Relaxed structures: Bi2Sb2Se3Te3

In Bi2Sb2Se3Te3, every Bi atom was replaced by Sc or As. Each began in the structure of Bi2Sb2Se3Te3, and the atoms and the lattice relaxed within its symmetry.

Bi2Sb2Se3Te3 (Pm), relaxed in r2SCAN (VASP):
{"group": "Pm", "cell": {"a": 7.983, "b": 4.271, "c": 9.816, "beta": 108.91}, "sites": [["Bi", "1a", 0.5769, 0, 0.7818], ["Bi", "1b", 0.0954, 0.5, 0.788], ["Sb", "1a", 0.2066, 0, 0.5855], ["Sb", "1b", 0.7155, 0.5, 0.5712], ["Se", "1a", 0.0498, 0, 0.9717], ["Se", "1a", 0.7373, 0, 0.404], ["Se", "1b", 0.9265, 0.5, 0.2125], ["Te", "1a", 0.3742, 0, 0.1797], ["Te", "1b", 0.2374, 0.5, 0.3763], ["Te", "1b", 0.5304, 0.5, 0.9792]]}

Bi2Sb2Se3Te3 (Pm), relaxed in PBEsol (VASP):
{"group": "Pm", "cell": {"a": 7.508, "b": 4.228, "c": 9.586, "beta": 106.96}, "sites": [["Bi", "1a", 0.5905, 0, 0.7745], ["Bi", "1b", 0.0845, 0.5, 0.8018], ["Sb", "1a", 0.1951, 0, 0.5875], ["Sb", "1b", 0.7134, 0.5, 0.5579], ["Se", "1a", 0.028, 0, 0.9887], ["Se", "1a", 0.7641, 0, 0.3842], ["Se", "1b", 0.9025, 0.5, 0.203], ["Te", "1a", 0.3878, 0, 0.1853], ["Te", "1b", 0.2494, 0.5, 0.3847], ["Te", "1b", 0.5346, 0.5, 0.9825]]}

Bi2Sb2Se3Te3 (Pm), relaxed in SG4 (VASP):
{"group": "Pm", "cell": {"a": 7.371, "b": 4.191, "c": 9.589, "beta": 106.24}, "sites": [["Bi", "1a", 0.5907, 0, 0.7703], ["Bi", "1b", 0.0835, 0.5, 0.8063], ["Sb", "1a", 0.1888, 0, 0.5877], ["Sb", "1b", 0.7143, 0.5, 0.5548], ["Se", "1a", 0.0228, 0, 0.9946], ["Se", "1a", 0.7676, 0, 0.3793], ["Se", "1b", 0.9055, 0.5, 0.2053], ["Te", "1a", 0.39, 0, 0.1857], ["Te", "1b", 0.2544, 0.5, 0.3859], ["Te", "1b", 0.5325, 0.5, 0.9801]]}

Sc2Sb2Se3Te3 (Pm), unstable to distortion according to a learned potential, relaxed in r2SCAN (VASP) (doubtful: the cells may differ in a second way, such as a distortion that only some of them made, so their differences needn't come from the stated change):
{"group": "Pm", "cell": {"a": 7.048, "b": 4.087, "c": 10.6, "beta": 103.87}, "sites": [["Sb", "1a", 0.1843, 0, 0.5869], ["Sb", "1b", 0.7045, 0.5, 0.5727], ["Sc", "1a", 0.6067, 0, 0.7761], ["Sc", "1b", 0.0889, 0.5, 0.782], ["Se", "1a", 0.8048, 0, 0.4131], ["Se", "1a", 0.9718, 0, 0.9011], ["Se", "1b", 0.9063, 0.5, 0.2642], ["Te", "1a", 0.4119, 0, 0.2315], ["Te", "1b", 0.2832, 0.5, 0.3984], ["Te", "1b", 0.4874, 0.5, 0.924]]}

Sc2Sb2Se3Te3 (Pm), unstable to distortion according to a learned potential, relaxed in PBEsol (VASP) (doubtful: the cells may differ in a second way, such as a distortion that only some of them made, so their differences needn't come from the stated change):
{"group": "Pm", "cell": {"a": 6.954, "b": 4.017, "c": 10.131, "beta": 104.2}, "sites": [["Sb", "1a", 0.1824, 0, 0.5908], ["Sb", "1b", 0.706, 0.5, 0.5724], ["Sc", "1a", 0.6087, 0, 0.7791], ["Sc", "1b", 0.0906, 0.5, 0.7909], ["Se", "1a", 0.8022, 0, 0.3999], ["Se", "1a", 0.975, 0, 0.9186], ["Se", "1b", 0.8982, 0.5, 0.249], ["Te", "1a", 0.4082, 0, 0.2162], ["Te", "1b", 0.2861, 0.5, 0.395], ["Te", "1b", 0.4927, 0.5, 0.938]]}

Sc2Sb2Se3Te3 (Pm), unstable to distortion according to a learned potential, relaxed in SG4 (VASP) (doubtful: the cells may differ in a second way, such as a distortion that only some of them made, so their differences needn't come from the stated change):
{"group": "Pm", "cell": {"a": 6.91, "b": 3.989, "c": 10.091, "beta": 104.01}, "sites": [["Sb", "1a", 0.1812, 0, 0.5905], ["Sb", "1b", 0.7066, 0.5, 0.5712], ["Sc", "1a", 0.6075, 0, 0.7784], ["Sc", "1b", 0.0899, 0.5, 0.7919], ["Se", "1a", 0.8028, 0, 0.398], ["Se", "1a", 0.974, 0, 0.9219], ["Se", "1b", 0.8987, 0.5, 0.2477], ["Te", "1a", 0.4092, 0, 0.2148], ["Te", "1b", 0.2876, 0.5, 0.395], ["Te", "1b", 0.4925, 0.5, 0.9407]]}

As2Sb2Se3Te3 (Pm), unstable to distortion according to a learned potential, relaxed in r2SCAN (VASP):
{"group": "Pm", "cell": {"a": 7.562, "b": 4.078, "c": 9.552, "beta": 108.24}, "sites": [["As", "1a", 0.5844, 0, 0.781], ["As", "1b", 0.0776, 0.5, 0.79], ["Sb", "1a", 0.2269, 0, 0.6109], ["Sb", "1b", 0.7069, 0.5, 0.5948], ["Se", "1a", 0.0463, 0, 0.9519], ["Se", "1a", 0.7499, 0, 0.4143], ["Se", "1b", 0.8646, 0.5, 0.1536], ["Te", "1a", 0.3881, 0, 0.1764], ["Te", "1b", 0.2601, 0.5, 0.4037], ["Te", "1b", 0.5452, 0.5, 0.9733]]}

As2Sb2Se3Te3 (Pm), unstable to distortion according to a learned potential, relaxed in PBEsol (VASP):
{"group": "Pm", "cell": {"a": 7.229, "b": 4.051, "c": 9.322, "beta": 106.62}, "sites": [["As", "1a", 0.5884, 0, 0.7752], ["As", "1b", 0.0757, 0.5, 0.7984], ["Sb", "1a", 0.212, 0, 0.6124], ["Sb", "1b", 0.7093, 0.5, 0.59], ["Se", "1a", 0.0257, 0, 0.9647], ["Se", "1a", 0.7665, 0, 0.4], ["Se", "1b", 0.8835, 0.5, 0.1627], ["Te", "1a", 0.3956, 0, 0.1794], ["Te", "1b", 0.257, 0.5, 0.3976], ["Te", "1b", 0.5363, 0.5, 0.9696]]}

As2Sb2Se3Te3 (Pm), unstable to distortion according to a learned potential, relaxed in SG4 (VASP):
{"group": "Pm", "cell": {"a": 7.11, "b": 4.023, "c": 9.289, "beta": 106.04}, "sites": [["As", "1a", 0.5923, 0, 0.7738], ["As", "1b", 0.0761, 0.5, 0.7995], ["Sb", "1a", 0.2104, 0, 0.6155], ["Sb", "1b", 0.7091, 0.5, 0.5882], ["Se", "1a", 0.0227, 0, 0.9674], ["Se", "1a", 0.7707, 0, 0.3967], ["Se", "1b", 0.8833, 0.5, 0.1627], ["Te", "1a", 0.3953, 0, 0.1793], ["Te", "1b", 0.2573, 0.5, 0.3986], ["Te", "1b", 0.5328, 0.5, 0.9682]]}
